Relaxed structures: HfZr2PtSe8

In HfZr2PtSe8, every Se atom was replaced by S or Te. Each began in the structure of HfZr2PtSe8, and the atoms and the lattice relaxed within its symmetry.

HfZr2PtSe8 (P2/m), relaxed in rev-vdW-DF2 (VASP):
{"group": "P2/m", "cell": {"a": 6.114, "b": 3.765, "c": 12.408, "beta": 91.07}, "sites": [["Hf", "1b", 0, 0.5, 0], ["Pt", "1f", 0, 0.5, 0.5], ["Se", "2m", 0.2478, 0, 0.5719], ["Se", "2m", 0.2634, 0, 0.083], ["Se", "2n", 0.2426, 0.5, 0.8229], ["Se", "2n", 0.2925, 0.5, 0.3484], ["Zr", "2m", 0.0237, 0, 0.2657]]}

HfZr2PtSe8 (P2/m), relaxed in SCAN+rVV10 (VASP):
{"group": "P2/m", "cell": {"a": 6.174, "b": 3.76, "c": 12.521, "beta": 90.75}, "sites": [["Hf", "1b", 0, 0.5, 0], ["Pt", "1f", 0, 0.5, 0.5], ["Se", "2m", 0.237, 0, 0.5702], ["Se", "2m", 0.2563, 0, 0.0821], ["Se", "2n", 0.2394, 0.5, 0.8247], ["Se", "2n", 0.2783, 0.5, 0.349], ["Zr", "2m", 0.02, 0, 0.263]]}

HfZr2PtSe8 (P2/m), relaxed in LDA (SIESTA):
{"group": "P2/m", "cell": {"a": 5.966, "b": 3.727, "c": 12.249, "beta": 90.97}, "sites": [["Hf", "1b", 0, 0.5, 0], ["Pt", "1f", 0, 0.5, 0.5], ["Se", "2m", 0.2554, 0, 0.5725], ["Se", "2m", 0.2675, 0, 0.0825], ["Se", "2n", 0.2458, 0.5, 0.8224], ["Se", "2n", 0.3016, 0.5, 0.3473], ["Zr", "2m", 0.0255, 0, 0.2667]]}

HfZr2PtS8 (P2/m), relaxed in rev-vdW-DF2 (VASP):
{"group": "P2/m", "cell": {"a": 5.79, "b": 3.631, "c": 12.042, "beta": 91.07}, "sites": [["Hf", "1b", 0, 0.5, 0], ["Pt", "1f", 0, 0.5, 0.5], ["S", "2m", 0.24, 0, 0.572], ["S", "2m", 0.2574, 0, 0.0828], ["S", "2n", 0.2348, 0.5, 0.8238], ["S", "2n", 0.2837, 0.5, 0.3498], ["Zr", "2m", 0.0253, 0, 0.2637]]}

HfZr2PtS8 (P2/m), relaxed in SCAN+rVV10 (VASP):
{"group": "P2/m", "cell": {"a": 5.846, "b": 3.627, "c": 12.144, "beta": 90.77}, "sites": [["Hf", "1b", 0, 0.5, 0], ["Pt", "1f", 0, 0.5, 0.5], ["S", "2m", 0.2301, 0, 0.5709], ["S", "2m", 0.2512, 0, 0.0818], ["S", "2n", 0.2291, 0.5, 0.8249], ["S", "2n", 0.2738, 0.5, 0.3509], ["Zr", "2m", 0.025, 0, 0.262]]}

HfZr2PtTe8 (P2/m), unstable to distortion according to a learned potential, relaxed in rev-vdW-DF2 (VASP):
{"group": "P2/m", "cell": {"a": 6.651, "b": 3.965, "c": 13.102, "beta": 91.0}, "sites": [["Hf", "1b", 0, 0.5, 0], ["Pt", "1f", 0, 0.5, 0.5], ["Te", "2m", 0.2493, 0, 0.5718], ["Te", "2m", 0.2714, 0, 0.0827], ["Te", "2n", 0.2526, 0.5, 0.8233], ["Te", "2n", 0.2979, 0.5, 0.3484], ["Zr", "2m", 0.0224, 0, 0.2654]]}

HfZr2PtTe8 (P2/m), unstable to distortion according to a learned potential, relaxed in SCAN+rVV10 (VASP):
{"group": "P2/m", "cell": {"a": 6.72, "b": 3.977, "c": 13.289, "beta": 90.93}, "sites": [["Hf", "1b", 0, 0.5, 0], ["Pt", "1f", 0, 0.5, 0.5], ["Te", "2m", 0.2337, 0, 0.5716], ["Te", "2m", 0.2658, 0, 0.0812], ["Te", "2n", 0.2494, 0.5, 0.8261], ["Te", "2n", 0.2801, 0.5, 0.3508], ["Zr", "2m", 0.0204, 0, 0.2593]]}

HfZr2PtTe8 (P2/m), unstable to distortion according to a learned potential, relaxed in LDA (SIESTA):
{"group": "P2/m", "cell": {"a": 6.502, "b": 3.912, "c": 12.899, "beta": 90.99}, "sites": [["Hf", "1b", 0, 0.5, 0], ["Pt", "1f", 0, 0.5, 0.5], ["Te", "2m", 0.2564, 0, 0.572], ["Te", "2m", 0.2747, 0, 0.0826], ["Te", "2n", 0.2569, 0.5, 0.8237], ["Te", "2n", 0.3047, 0.5, 0.3466], ["Zr", "2m", 0.0221, 0, 0.2666]]}

HfZr2PtS8 (P2/m), held on the lattice of HfZr2PtSe8, relaxed in r2SCAN+D3(BJ) (VASP):
{"group": "P2/m", "cell": {"a": 6.139, "b": 3.764, "c": 12.545, "beta": 90.99}, "sites": [["Hf", "1b", 0, 0.5, 0], ["Pt", "1f", 0, 0.5, 0.5], ["S", "2m", 0.2116, 0, 0.5717], ["S", "2m", 0.2324, 0, 0.0823], ["S", "2n", 0.2175, 0.5, 0.8286], ["S", "2n", 0.2423, 0.5, 0.3482], ["Zr", "2m", 0.0173, 0, 0.2577]]}

HfZr2PtS8 (P2/m), held on the lattice of HfZr2PtSe8, relaxed in rev-vdW-DF2 (VASP):
{"group": "P2/m", "cell": {"a": 6.113, "b": 3.765, "c": 12.408, "beta": 91.07}, "sites": [["Hf", "1b", 0, 0.5, 0], ["Pt", "1f", 0, 0.5, 0.5], ["S", "2m", 0.2171, 0, 0.572], ["S", "2m", 0.2374, 0, 0.0819], ["S", "2n", 0.2172, 0.5, 0.8259], ["S", "2n", 0.2541, 0.5, 0.3489], ["Zr", "2m", 0.0228, 0, 0.2597]]}

HfZr2PtS8 (P2/m), held on the lattice of HfZr2PtSe8, relaxed in SCAN+rVV10 (VASP):
{"group": "P2/m", "cell": {"a": 6.17, "b": 3.76, "c": 12.52, "beta": 90.77}, "sites": [["Hf", "1b", 0, 0.5, 0], ["Pt", "1f", 0, 0.5, 0.5], ["S", "2m", 0.2077, 0, 0.5716], ["S", "2m", 0.2314, 0, 0.0806], ["S", "2n", 0.2135, 0.5, 0.8281], ["S", "2n", 0.243, 0.5, 0.3491], ["Zr", "2m", 0.021, 0, 0.2575]]}
